Relaxed structures: Rh8Cu

Films of Rh8Cu were cut with (100) or (110) faces. Each has the bulk's composition, and bare surfaces. Indices refer to the conventional cell of the ordered crystal (I4/mmm). On the cubic axes of the simpler crystal in which Cu and Rh aren't told apart, (100) is of the type {110} and (110) is of the type {100}. The in-plane lattice was held at the bulk's, and all atoms relaxed.

Rh8Cu (I4/mmm), relaxed in r2SCAN+D3(BJ):
{"group": "I4/mmm", "cell": {"a": 7.99, "c": 3.772}, "sites": [["Cu", "2a", 0, 0, 0], ["Rh", "8h", 0.1675, 0.1675, 0.5], ["Rh", "8i", 0, 0.3331, 0]]}

The (100) surface of Rh8Cu (I4/mmm), 8.0 Å film, relaxed in r2SCAN:
18
Lattice="8.0257 0 0 0 3.7891 0 0 0 19.6725" pbc="T T F"
Rh 0 0 6.588
Rh 2.728 0 6.645
Rh 5.298 0 6.645
Rh 1.357 1.895 7.789
Rh 6.668 1.895 7.789
Cu 4.013 1.895 7.879
Rh 0 0 9.119
Rh 2.672 0 9.184
Rh 5.354 0 9.184
Rh 1.341 1.895 10.489
Rh 6.685 1.895 10.489
Rh 4.013 1.895 10.554
Cu 0 0 11.793
Rh 2.655 0 11.884
Rh 5.37 0 11.884
Rh 1.285 1.895 13.028
Rh 6.741 1.895 13.028
Rh 4.013 1.895 13.084

The (100) surface of Rh8Cu (I4/mmm), 8.0 Å film, relaxed in PBEsol:
18
Lattice="7.9844 0 0 0 3.7692 0 0 0 19.6725" pbc="T T F"
Rh 0 0 6.598
Rh 2.715 0 6.656
Rh 5.27 0 6.656
Rh 1.342 1.885 7.801
Rh 6.642 1.885 7.801
Cu 3.992 1.885 7.882
Rh 0 0 9.131
Rh 2.655 0 9.193
Rh 5.329 0 9.193
Rh 1.337 1.885 10.48
Rh 3.992 1.885 10.541
Rh 6.647 1.885 10.48
Cu 0 0 11.79
Rh 2.65 0 11.872
Rh 5.334 0 11.872
Rh 1.278 1.885 13.016
Rh 6.707 1.885 13.016
Rh 3.992 1.885 13.075

The (100) surface of Rh8Cu (I4/mmm), 8.0 Å film, relaxed in r2SCAN+D3(BJ):
18
Lattice="7.99 0 0 0 3.7721 0 0 0 19.6725" pbc="T T F"
Rh 0 0 6.585
Rh 2.717 0 6.641
Rh 5.273 0 6.641
Rh 1.352 1.886 7.792
Rh 6.638 1.886 7.792
Cu 3.995 1.886 7.886
Rh 0 0 9.119
Rh 2.66 0 9.184
Rh 5.33 0 9.184
Rh 1.335 1.886 10.489
Rh 6.655 1.886 10.489
Rh 3.995 1.886 10.554
Cu 0 0 11.787
Rh 2.643 0 11.88
Rh 5.347 0 11.88
Rh 1.278 1.886 13.031
Rh 6.712 1.886 13.031
Rh 3.995 1.886 13.088

The (110) surface of Rh8Cu (I4/mmm), 11.3 Å film, relaxed in r2SCAN+D3(BJ):
18
Lattice="5.9562 -0.0001 0 -1.1944 3.578 0 0 0 22.4364" pbc="T T F"
Rh 0 0 6.588
Rh 3.596 1.2 6.573
Rh 1.166 2.377 6.573
Rh 1.771 0.591 8.369
Cu -0.597 1.789 8.435
Rh 2.991 2.987 8.369
Rh 0 0 10.285
Rh 3.558 1.188 10.26
Rh 1.204 2.39 10.26
Rh 1.801 0.601 12.177
Rh -0.597 1.789 12.152
Rh 2.961 2.977 12.177
Cu 0 0 14.002
Rh 3.588 1.198 14.068
Rh 1.174 2.38 14.068
Rh -0.597 1.789 15.849
Rh 1.763 0.588 15.863
Rh 2.999 2.989 15.863
